Relaxed structures: Al2TaNbO8

One point defect at a time was put into Al2TaNbO8: Nb-on-Al antisite (site 1 of 2); Al-on-Nb antisite; Ta vacancy. The perfect cell has 48 atoms. Its lattice was held, and the atoms relaxed.

A neutral Al-on-Nb antisite in Al2TaNbO8 (Pnc2), 48-atom cell, spin-polarized, relaxed in r2SCAN:
48
Lattice="-4.7612 -4.4717 0 4.7612 -4.4717 0 0 -4.4717 11.3005" pbc="T T T"
O 3.209 -5.664 0.641
O 1.552 -3.28 0.641
O -1.556 -5.657 0.658
O -3.205 -3.286 0.658
Al 0 -6.707 0.802
Al 0 -2.236 0.751
Ta 2.381 -4.472 1.892
Ta -2.381 -4.472 1.974
O -0.828 -7.717 2.148
O -3.953 -5.726 2.129
O 0.828 -5.698 2.148
O -0.808 -3.217 2.129
O 1.537 -7.94 3.529
O -1.537 -5.475 3.529
Al 0 -6.707 3.561
O 3.209 -5.447 3.567
O 1.552 -3.497 3.567
Nb 0 -2.236 3.767
O -0.787 -7.878 4.935
O 0.787 -5.537 4.935
Al -2.381 -4.472 4.877
Al 2.381 -4.472 4.915
O 0.814 -9.976 5.015
O -0.814 -3.439 5.015
O -1.557 -9.965 6.286
O -3.204 -7.922 6.286
O 1.567 -7.873 6.284
O -1.567 -5.542 6.284
Al 0.023 -8.926 6.399
Al -0.023 -4.489 6.399
Ta -2.389 -6.728 7.559
Ta 2.389 -6.687 7.559
O -0.805 -7.918 7.74
O 0.805 -5.497 7.74
O 0.809 -9.945 7.76
O 3.952 -7.942 7.76
O -1.568 -10.163 9.178
O -3.193 -7.724 9.178
O 1.583 -7.708 9.187
O -1.583 -5.707 9.187
Nb 0.028 -8.942 9.429
Nb -0.028 -4.473 9.429
O -0.82 -7.749 10.647
Al -2.393 -6.738 10.587
Al 2.393 -6.677 10.587
O 0.82 -5.665 10.647
O -0.822 -12.217 10.657
O 0.822 -10.142 10.657

A neutral Al-on-Nb antisite in Al2TaNbO8 (Pnc2), 48-atom cell, spin-polarized, relaxed in PBE:
48
Lattice="-4.8029 -4.5096 0 4.8029 -4.5096 0 0 -4.5096 11.391" pbc="T T T"
O -1.569 -5.71 0.67
O 3.235 -5.712 0.653
O -3.234 -3.309 0.67
O 1.568 -3.308 0.653
Al 0 -2.255 0.745
Al 0 -6.764 0.819
Ta 2.401 -4.51 1.914
Ta -2.401 -4.51 1.969
O -3.979 -5.77 2.138
O -0.824 -3.249 2.138
O -0.839 -7.773 2.183
O 0.839 -5.756 2.183
O 1.551 -8.018 3.555
O -1.551 -5.511 3.555
O 3.239 -5.509 3.571
O 1.564 -3.51 3.571
Al 0 -6.764 3.689
Nb 0 -2.255 3.807
Al -2.401 -4.51 4.935
Al 2.401 -4.51 4.948
O 0.83 -10.071 5.036
O -0.812 -7.95 4.993
O 0.812 -5.579 4.993
O -0.83 -3.458 5.036
O -1.56 -10.056 6.344
O -3.243 -7.982 6.344
O 1.59 -7.948 6.344
O -1.59 -5.581 6.344
Al -0.001 -8.956 6.425
Al 0.001 -4.573 6.425
Ta -2.424 -6.789 7.614
Ta 2.424 -6.74 7.614
O 0.809 -10.012 7.815
O -0.827 -7.976 7.82
O 3.994 -8.026 7.815
O 0.827 -5.553 7.82
O -1.573 -10.263 9.247
O -3.23 -7.775 9.247
O 1.598 -7.783 9.262
O -1.598 -5.746 9.262
Nb 0.04 -9.017 9.487
Nb -0.04 -4.512 9.487
O -0.822 -12.328 10.744
O 0.822 -10.22 10.744
O -0.829 -7.82 10.721
Al -2.416 -6.789 10.658
Al 2.415 -6.74 10.658
O 0.829 -5.708 10.721

A neutral Ta vacancy in Al2TaNbO8 (Pnc2), 48-atom cell, spin-polarized, relaxed in r2SCAN:
47
Lattice="-4.7612 -4.4717 0 4.7612 -4.4717 0 0 -4.4717 11.3005" pbc="T T T"
Al 0.02 -6.721 0.617
O 3.238 -5.723 0.579
O -3.159 -3.28 0.639
O 1.537 -3.273 0.563
O -1.599 -5.761 0.655
Al 0.011 -2.262 0.757
Ta -2.38 -4.512 1.914
O -0.657 -7.677 2.125
O -3.974 -5.673 2.09
O -0.806 -3.269 2.112
O 0.568 -5.908 2.15
O 1.574 -7.965 3.53
O -1.604 -5.526 3.557
O 1.632 -3.302 3.61
O 3.124 -5.541 3.676
Nb -0.187 -2.118 3.756
Nb 0.081 -6.656 3.873
Al -2.386 -4.501 4.931
Al 2.399 -4.395 4.888
O 0.81 -9.972 5.005
O -0.825 -7.888 5.019
O 0.853 -5.403 5.018
O -0.843 -3.442 4.999
O -1.562 -9.953 6.321
O -3.196 -7.866 6.318
O 1.542 -7.875 6.269
O -1.532 -5.501 6.299
Al 0.006 -8.941 6.388
Al -0.003 -4.401 6.394
Ta -2.359 -6.693 7.55
Ta 2.39 -6.69 7.532
O 0.823 -9.953 7.744
O 3.946 -7.899 7.749
O 0.8 -5.462 7.742
O -0.791 -7.925 7.759
O -1.584 -10.174 9.178
O -3.166 -7.712 9.176
O 1.573 -7.717 9.162
O -1.563 -5.697 9.186
Nb 0.01 -8.951 9.378
Nb 0.03 -4.487 9.384
Al -2.356 -6.718 10.545
Al 2.377 -6.739 10.532
O -0.812 -12.24 10.618
O 0.835 -10.138 10.631
O -0.801 -7.807 10.64
O 0.813 -5.648 10.632

A neutral Ta vacancy in Al2TaNbO8 (Pnc2), 48-atom cell, spin-polarized, relaxed in PBE:
47
Lattice="-4.8029 -4.5096 0 4.8029 -4.5096 0 0 -4.5096 11.391" pbc="T T T"
O 1.531 -3.285 0.536
O -1.614 -5.767 0.642
O 3.277 -5.786 0.572
Al 0 -6.789 0.653
O -3.189 -3.292 0.664
Al 0.01 -2.278 0.753
Ta -2.384 -4.549 1.928
O -3.979 -5.752 2.118
O -0.822 -3.292 2.121
O -0.643 -7.665 2.184
O 0.589 -5.905 2.169
O 1.602 -8.019 3.572
O -1.615 -5.545 3.581
O 3.188 -5.602 3.709
O 1.584 -3.394 3.663
Nb -0.15 -2.14 3.788
Nb 0.07 -6.77 3.875
Al 2.415 -4.464 4.924
O 0.822 -10.045 5.045
O 0.854 -5.467 5.031
Al -2.397 -4.528 4.982
O -0.834 -3.469 5.036
O -0.847 -7.963 5.054
O 1.557 -7.937 6.328
O -1.574 -10.046 6.372
O -3.224 -7.945 6.376
O -1.551 -5.555 6.353
Al 0.001 -4.46 6.442
Al 0.007 -9.017 6.45
Ta -2.384 -6.764 7.613
Ta 2.413 -6.741 7.602
O 0.829 -10.037 7.809
O -0.806 -7.994 7.823
O 3.977 -7.974 7.807
O 0.811 -5.512 7.809
O -1.59 -10.269 9.243
O -3.207 -7.769 9.247
O 1.583 -7.784 9.233
O -1.579 -5.74 9.254
Nb 0.026 -9.031 9.459
Nb 0.006 -4.516 9.454
Al -2.383 -6.771 10.631
Al 2.393 -6.783 10.615
O -0.823 -12.343 10.713
O 0.829 -10.229 10.722
O -0.82 -7.88 10.696
O 0.824 -5.669 10.699
